Crystal record: EuPdAl4 (Pmma)

The starting structure is that of PrCoAl4 (Pmma), with Pr replaced by Eu, and Co replaced by Pd.

Method
VASP relaxed the atoms and the lattice in PBE+U, with PBE PAW potentials (Al, Pd, Eu), a 520 eV cutoff, Gaussian smearing of 0.1 eV, U = 6 eV on Eu f and 4×4×3 k-points along the computed cell's own vectors. The spins are collinear and spin–orbit coupling is left out, so no moment has an orbital part. An atom's moment is the part within a sphere round it, so the atoms' moments needn't add up to the cell's. In a test, a search of spin orders like the one below ended with antiparallel spins for three in four known antiferromagnets, and with parallel ones for seven in eight ferromagnets.

Computing times, on virtual CPUs of a shared server
Method | k-points | Work | Runs | Total CPU time
PBE+U (VASP) | 4×4×3 | 1 cell of 24 atoms, relaxed | 9 | 19 h
A total includes any relaxation, mostly from another method's geometry, and further runs for band edges, spin states, other properties or references, whose cells and meshes can differ.

The PBE+U formation energy is against the pure elements, each relaxed by the same method, and has no fitted corrections. In a test on known compounds, such values lay typically 0.05 eV per atom from measured enthalpies, and over 0.18 in one case of ten. It doesn't show whether the crystal is stable against other compounds.

Structure
The crystal is orthorhombic (Pmma). Its 24-atom cell in extended XYZ format, in Å:
24
Lattice="0 0 7.1689 7.8495 0 0 0 8.3429 0" pbc="T T T"
Al 0 0 3.584
Al 3.925 0 3.584
Al 1.962 2.086 3.963
Al 4.399 2.086 5.717
Al 7.375 2.086 5.717
Al 0.474 2.086 1.452
Al 3.451 2.086 1.452
Al 5.887 2.086 3.206
Al 0 4.171 3.584
Al 3.925 4.171 3.584
Al 1.962 6.257 3.963
Al 4.399 6.257 5.717
Al 7.375 6.257 5.717
Al 0.474 6.257 1.452
Al 3.451 6.257 1.452
Al 5.887 6.257 3.206
Pd 5.887 0 4.962
Pd 1.962 0 2.207
Pd 5.887 4.171 4.962
Pd 1.962 4.171 2.207
Eu 1.962 0 6.319
Eu 5.887 0 0.85
Eu 1.962 4.171 6.319
Eu 5.887 4.171 0.85

Spin moments in μB, in the same order of atoms:
PBE+U: 0.00 0.00 0.00 0.00 0.00 0.00 0.00 0.00 0.00 0.00 0.00 0.00 0.00 0.00 0.00 0.00 0.00 0.00 0.00 0.00 6.72 −6.72 −6.72 6.72

Results
Net spin moment of the 24-atom cell: PBE+U gives 0.00 μB
Formation energy: PBE+U gives −0.486 eV/atom
Volume: PBE+U gives 19.56 Å³ per atom

In PBE+U the state given has antiparallel spins that cancel, and no gap or one of under 0.1 eV. Its spins started with sizes of 7 μB on Eu. The cell was doubled to hold this order. The crystal was first relaxed from a start with parallel spins, and two other patterns of signs were then tried at that geometry. The lower lay 4 meV per atom of Eu below the first state, so it was relaxed in its turn and is the one given. The first had parallel spins, with a net moment of 28.40 μB for this cell. So small a difference leaves the true order open. The relaxation kept the symmetry of the atoms and their starting spins. Any distortions of under 0.02 Å were then averaged out.